Relaxed structures: Ta2Nb2CrN5

Films of Ta2Nb2CrN5 with (110) faces were cut to different thicknesses. Each has the bulk's composition, and bare surfaces. The in-plane lattice was held at the bulk's, and all atoms relaxed.

Ta2Nb2CrN5 (I4mm), spin-polarized, not the ground state, relaxed in PBEsol:
{"group": "I4mm", "cell": {"a": 3.049, "c": 21.908}, "sites": [["Cr", "2a", 0, 0, 0.7016], ["N", "2a", 0, 0, 0.1987], ["N", "2a", 0, 0, 0.4045], ["N", "2a", 0, 0, 0.6093], ["N", "2a", 0, 0, 0.7927], ["N", "2a", 0, 0, 0.9941], ["Nb", "2a", 0, 0, 0.2995], ["Nb", "2a", 0, 0, 0.5074], ["Ta", "2a", 0, 0, 0.0993], ["Ta", "2a", 0, 0, 0.8928]]}

The (110) surface of Ta2Nb2CrN5 (I4mm), 4.3 Å film, spin-polarized, not the ground state, relaxed in r2SCAN:
20
Lattice="11.362 0.0333 0 -0.8343 4.2402 0 0 0 15.1555" pbc="T T F"
N 10.893 2.143 6.24
N 2.244 0.441 6.418
N 6.661 1.311 6.442
N 3.938 2.977 6.417
N 8.265 3.828 6.44
Cr 6.094 3.401 6.52
Nb 0.008 0.002 6.633
Nb 4.585 0.902 6.625
Ta 8.718 1.715 6.621
Ta 1.649 2.527 6.619
Ta 2.066 0.406 8.536
Nb -0.409 2.122 8.522
Nb 4.168 3.022 8.53
Ta 8.301 3.835 8.534
Cr 6.511 1.281 8.635
N 4.355 0.857 8.738
N 8.683 1.708 8.715
N 1.826 2.562 8.737
N 6.244 3.431 8.714
N 10.476 4.263 8.915

The (110) surface of Ta2Nb2CrN5 (I4mm), 4.3 Å film, spin-polarized, not the ground state, relaxed in PBEsol:
20
Lattice="11.1641 -0.0004 0 -0.8323 4.2301 0 0 0 15.1555" pbc="T T F"
N 10.713 2.108 6.278
N 2.214 0.436 6.442
N 6.529 1.285 6.425
N 3.88 2.96 6.431
N 8.081 3.787 6.465
Nb 0.007 0.001 6.603
Nb 4.485 0.882 6.613
Ta 8.594 1.691 6.615
Ta 1.634 2.518 6.601
Cr 5.939 3.365 6.757
Cr 6.355 1.25 8.398
Nb 4.068 2.997 8.543
Ta 8.178 3.806 8.541
Ta 2.05 0.403 8.554
Nb -0.409 2.116 8.553
N 4.296 0.845 8.724
N 8.497 1.672 8.69
N 1.797 2.551 8.713
N 6.113 3.4 8.73
N 10.297 4.223 8.878

The (110) surface of Ta2Nb2CrN5 (I4mm), 6.5 Å film, spin-polarized, not the ground state, relaxed in r2SCAN (doubtful: the cell's symmetry or starting geometry may have kept it from a lower structure):
30
Lattice="11.362 0.0333 0 -0.8343 4.2402 0 0 0 17.311" pbc="T T F"
N 4.012 2.991 6.32
N 2.174 0.428 6.392
N -0.389 2.126 6.353
Cr 6.123 3.407 6.433
N 8.209 3.817 6.372
N 6.607 1.3 6.529
Nb 4.375 0.861 6.657
Ta 8.762 1.724 6.664
Ta 1.905 2.577 6.654
Nb 10.354 4.239 6.661
N 0.355 0.07 8.656
Ta 2.375 0.467 8.656
N 4.65 0.915 8.656
Cr 6.566 1.292 8.656
N 8.48 1.668 8.656
Nb 10.804 2.126 8.656
N 1.571 2.511 8.656
Nb 3.991 2.987 8.656
N 6.159 3.414 8.656
Ta 8.283 3.832 8.656
Ta 8.762 1.724 10.647
Nb 4.375 0.861 10.654
Ta 1.905 2.577 10.657
Nb 10.354 4.239 10.65
N 6.607 1.3 10.782
N 2.174 0.428 10.919
Cr 6.123 3.407 10.878
N 8.209 3.817 10.939
N -0.389 2.126 10.958
N 4.012 2.991 10.991

The (110) surface of Ta2Nb2CrN5 (I4mm), 6.5 Å film, spin-polarized, not the ground state, relaxed in PBEsol (doubtful: the cell's symmetry or starting geometry may have kept it from a lower structure):
30
Lattice="11.1641 -0.0004 0 -0.8323 4.2301 0 0 0 17.311" pbc="T T F"
N -0.392 2.12 6.342
N 3.919 2.968 6.34
N 2.171 0.427 6.393
N 8.053 3.781 6.397
N 6.496 1.278 6.525
Cr 5.95 3.368 6.546
Nb 4.417 0.869 6.64
Ta 1.803 2.552 6.627
Nb 10.228 4.209 6.649
Ta 8.601 1.692 6.66
N 0.277 0.054 8.656
Ta 2.309 0.454 8.656
N 4.514 0.888 8.656
Cr 6.43 1.265 8.656
N 8.338 1.64 8.656
Nb 10.623 2.09 8.656
N 1.556 2.503 8.656
Nb 3.864 2.957 8.656
N 6.032 3.384 8.656
Ta 8.126 3.796 8.656
Nb 4.417 0.869 10.671
Ta 8.601 1.692 10.651
Ta 1.803 2.552 10.684
Nb 10.228 4.209 10.662
N 6.496 1.278 10.786
Cr 5.95 3.368 10.765
N 2.171 0.427 10.918
N 8.053 3.781 10.914
N -0.392 2.12 10.969
N 3.919 2.968 10.971

The (110) surface of Ta2Nb2CrN5 (I4mm), 8.6 Å film, spin-polarized, not the ground state, relaxed in r2SCAN:
40
Lattice="11.362 0.0333 0 -0.8343 4.2402 0 0 0 19.4665" pbc="T T F"
N 2.293 0.451 6.164
N -0.355 2.132 6.163
N 3.991 2.987 6.264
Cr 6.091 3.401 6.404
N 8.304 3.836 6.395
Nb 0.221 0.043 6.557
Nb 4.399 0.866 6.599
N 6.569 1.293 6.569
Ta 8.846 1.74 6.608
Ta 1.846 2.565 6.58
Ta 2.107 0.415 8.477
Nb 10.772 2.119 8.465
Nb 4.123 3.013 8.527
Ta 8.276 3.831 8.545
Cr 6.462 1.271 8.638
N 4.352 0.856 8.678
N 8.552 1.683 8.689
N 1.733 2.543 8.675
N 6.197 3.422 8.686
N 10.497 4.268 8.722
N 10.914 2.147 10.744
N 2.15 0.423 10.791
N 6.615 1.301 10.78
N 3.935 2.976 10.788
Cr 6.045 3.391 10.829
N 8.135 3.803 10.777
Nb 4.541 0.893 10.94
Ta 8.694 1.71 10.922
Ta 1.69 2.535 10.989
Nb 10.355 4.24 11.001
Ta 2.264 0.445 12.886
Nb -0.197 2.164 12.91
Nb 3.982 2.986 12.868
N 6.152 3.413 12.898
Ta 8.429 3.861 12.858
Cr 6.508 1.281 13.062
N 8.721 1.716 13.071
N 4.408 0.867 13.202
N 0.062 0.012 13.304
N 1.876 2.571 13.303

The (110) surface of Ta2Nb2CrN5 (I4mm), 8.6 Å film, spin-polarized, not the ground state, relaxed in PBEsol:
40
Lattice="11.1641 -0.0004 0 -0.8323 4.2301 0 0 0 19.4665" pbc="T T F"
N 10.722 2.11 6.208
N 2.223 0.437 6.34
N 3.882 2.961 6.34
N 8.103 3.791 6.362
N 6.514 1.282 6.477
Cr 5.945 3.367 6.511
Nb 0.025 0.005 6.595
Nb 4.464 0.878 6.625
Ta 8.568 1.686 6.602
Ta 1.673 2.526 6.588
Nb -0.368 2.125 8.531
Ta 8.05 3.781 8.543
Ta 2.037 0.401 8.569
Cr 6.416 1.262 8.589
Nb 4.098 3.003 8.557
N 4.29 0.844 8.684
N 8.541 1.68 8.668
N 1.832 2.557 8.67
N 6.081 3.393 8.74
N 10.223 4.208 8.724
N 6.497 1.278 10.727
N 10.639 2.093 10.743
N 2.248 0.442 10.796
N 3.874 2.959 10.782
N 8.124 3.795 10.799
Nb 0.048 0.01 10.935
Nb 4.514 0.888 10.91
Ta 8.466 1.666 10.923
Ta 1.62 2.516 10.898
Cr 5.999 3.377 10.878
Nb 4.048 2.993 12.841
Ta 2.089 0.411 12.878
Nb -0.391 2.12 12.872
Ta 8.152 3.801 12.865
Cr 6.361 1.252 12.955
N 6.098 3.397 12.989
N 4.298 0.846 13.126
N 8.519 1.676 13.104
N 1.806 2.552 13.127
N 10.306 4.225 13.258
